Relaxed structures: Ba4Pd3

One point defect at a time was put into Ba4Pd3: Pd vacancy; Ba vacancy; Ba interstitial. The perfect cell has 28 atoms. Its lattice was held, and the atoms relaxed.

A neutral Pd vacancy in Ba4Pd3 (I-43d), 28-atom cell, relaxed in r2SCAN:
{"group": "P-4", "cell": {"a": 9.813, "c": 9.813}, "sites": [["Ba", "4h", 0.0593, 0.3123, 0.9339], ["Ba", "4h", 0.0601, 0.1883, 0.3113], ["Ba", "4h", 0.1833, 0.5675, 0.559], ["Ba", "4h", 0.3081, 0.5657, 0.176], ["Pd", "1a", 0, 0, 0], ["Pd", "2g", 0, 0.5, 0.2508], ["Pd", "4h", 0.129, 0.2559, 0.6219], ["Pd", "4h", 0.2532, 0.6238, 0.8677]]}

A neutral Pd vacancy in Ba4Pd3 (I-43d), 28-atom cell, relaxed in PBEsol:
{"group": "P-4", "cell": {"a": 9.594, "c": 9.594}, "sites": [["Ba", "4h", 0.0609, 0.3146, 0.9364], ["Ba", "4h", 0.0613, 0.186, 0.3091], ["Ba", "4h", 0.182, 0.5697, 0.5566], ["Ba", "4h", 0.31, 0.5682, 0.1774], ["Pd", "1a", 0, 0, 0], ["Pd", "2g", 0, 0.5, 0.2507], ["Pd", "4h", 0.1276, 0.2565, 0.622], ["Pd", "4h", 0.2537, 0.624, 0.867]]}

A neutral Ba vacancy in Ba4Pd3 (I-43d), 28-atom cell, relaxed in r2SCAN:
{"group": "R3", "cell": {"a": 13.878, "c": 16.997}, "sites": [["Ba", "3a", 0, 0, 0.0653], ["Ba", "3a", 0, 0, 0.3153], ["Ba", "3a", 0, 0, 0.5735], ["Ba", "9b", 0.1183, 0.7394, 0.0685], ["Ba", "9b", 0.1248, 0.3749, 0.3111], ["Ba", "9b", 0.1257, 0.3768, 0.8109], ["Ba", "9b", 0.1577, 0.7361, 0.5517], ["Pd", "9b", 0.0416, 0.839, 0.2077], ["Pd", "9b", 0.0455, 0.2142, 0.4631], ["Pd", "9b", 0.0467, 0.2258, 0.9724], ["Pd", "9b", 0.0525, 0.8215, 0.6916]]}

A neutral Ba vacancy in Ba4Pd3 (I-43d), 28-atom cell, relaxed in PBEsol:
{"group": "R3", "cell": {"a": 13.568, "c": 16.617}, "sites": [["Ba", "3a", 0, 0, 0.0674], ["Ba", "3a", 0, 0, 0.3182], ["Ba", "3a", 0, 0, 0.5745], ["Ba", "9b", 0.1165, 0.7371, 0.0685], ["Ba", "9b", 0.124, 0.3775, 0.8111], ["Ba", "9b", 0.1245, 0.376, 0.3107], ["Ba", "9b", 0.1583, 0.7325, 0.55], ["Pd", "9b", 0.04, 0.8372, 0.2088], ["Pd", "9b", 0.0458, 0.2152, 0.4641], ["Pd", "9b", 0.0459, 0.226, 0.9731], ["Pd", "9b", 0.0555, 0.8226, 0.6886]]}

A neutral Ba interstitial in Ba4Pd3 (I-43d), 28-atom cell, relaxed in r2SCAN:
29
Lattice="0 9.8134 0 0 0 -9.8134 -9.8134 0 0" pbc="T T T"
Pd -1.979 5.878 -9.718
Pd -7.54 8.067 -9.6
Ba -5.191 5.574 -9.43
Ba -4.481 9.271 -9.177
Pd -5.082 2.499 -8.754
Ba -8.074 1.661 -8.372
Ba -2.037 2.859 -8.103
Ba -8.779 5.597 -7.824
Pd -1.329 9.745 -7.262
Ba -2.28 6.77 -6.688
Ba -8.004 8.603 -6.471
Pd -5.265 7.209 -6.174
Ba -5.451 3.989 -5.705
Ba -4.275 0.476 -5.488
Pd -2.511 3.558 -5.056
Pd -7.349 1.327 -4.99
Pd -7.473 6.068 -4.771
Ba -9.387 3.699 -4.518
Pd -0.122 7.07 -4.245
Ba -0.756 0.32 -4.109
Ba -3.157 6.62 -3.074
Ba -6.715 8.305 -2.868
Pd -5.94 5.074 -2.675
Pd -3.684 9.711 -2.398
Ba -6.638 2.172 -1.957
Ba -2.944 2.959 -1.92
Ba -9.049 5.596 -1.558
Pd -9.739 2.421 -1.237
Ba -0.744 9.008 -0.419

A neutral Ba interstitial in Ba4Pd3 (I-43d), 28-atom cell, relaxed in PBEsol:
29
Lattice="0 9.5937 0 0 0 -9.5937 -9.5937 0 0" pbc="T T T"
Pd -1.903 5.716 -9.524
Pd -7.356 7.922 -9.375
Ba -5.062 5.472 -9.217
Ba -4.366 9.061 -8.962
Pd -4.963 2.455 -8.563
Ba -7.886 1.626 -8.169
Ba -1.967 2.793 -7.94
Ba -8.547 5.457 -7.658
Pd -1.312 9.509 -7.062
Ba -2.249 6.562 -6.551
Ba -7.903 8.427 -6.319
Pd -5.192 7.032 -6.15
Ba -5.326 3.872 -5.595
Ba -4.173 0.444 -5.384
Pd -7.178 1.298 -4.853
Pd -2.446 3.455 -4.946
Pd -7.289 5.941 -4.654
Ba -9.165 3.617 -4.406
Pd -0.161 6.91 -4.187
Ba -0.758 0.342 -3.971
Ba -3.07 6.463 -3.01
Ba -6.55 8.145 -2.805
Pd -5.773 4.948 -2.599
Pd -3.598 9.494 -2.345
Ba -6.498 2.109 -1.896
Ba -2.917 2.92 -1.87
Ba -8.819 5.499 -1.53
Pd -9.542 2.403 -1.166
Ba -0.736 8.811 -0.392
